Relaxed structures: HgAsP

In HgAsP, every Hg atom was replaced by Zn or Cd. Each began in the structure of HgAsP, and the atoms and the lattice relaxed within its symmetry.

HgAsP (C2), unstable to distortion according to a learned potential, relaxed in PBEsol (GPAW):
{"group": "C2", "cell": {"a": 7.031, "b": 5.533, "c": 6.803, "beta": 104.64}, "sites": [["As", "4c", 0.0992, 0.5949, 0.8615], ["Hg", "4c", 0.2331, 0.1289, 0.5013], ["P", "4c", 0.0961, 0.1638, 0.8873]]}

HgAsP (C2), unstable to distortion according to a learned potential, relaxed in r2SCAN (VASP) (doubtful: it relaxed to a cell whose proportions differ from the given one's by over 8%):
{"group": "C2", "cell": {"a": 6.886, "b": 5.646, "c": 7.56, "beta": 102.64}, "sites": [["As", "4c", 0.1019, 0.5933, 0.8743], ["Hg", "4c", 0.2276, 0.1215, 0.4831], ["P", "4c", 0.104, 0.1727, 0.9058]]}

CdAsP (C2), relaxed in PBEsol (GPAW):
{"group": "C2", "cell": {"a": 7.383, "b": 5.559, "c": 6.246, "beta": 107.49}, "sites": [["As", "4c", 0.0955, 0.5882, 0.8469], ["Cd", "4c", 0.2278, 0.132, 0.5018], ["P", "4c", 0.0924, 0.1674, 0.8716]]}

CdAsP (C2), relaxed in r2SCAN (VASP):
{"group": "C2", "cell": {"a": 7.424, "b": 5.702, "c": 6.373, "beta": 107.32}, "sites": [["As", "4c", 0.0983, 0.5812, 0.851], ["Cd", "4c", 0.2317, 0.1307, 0.5014], ["P", "4c", 0.0929, 0.1757, 0.8763]]}

ZnAsP (C2), held on the lattice of HgAsP, relaxed in PBEsol (GPAW):
{"group": "C2", "cell": {"a": 7.032, "b": 5.533, "c": 6.802, "beta": 104.64}, "sites": [["As", "4c", 0.0993, 0.5957, 0.8525], ["P", "4c", 0.0957, 0.1673, 0.8859], ["Zn", "4c", 0.2276, 0.1246, 0.4718]]}
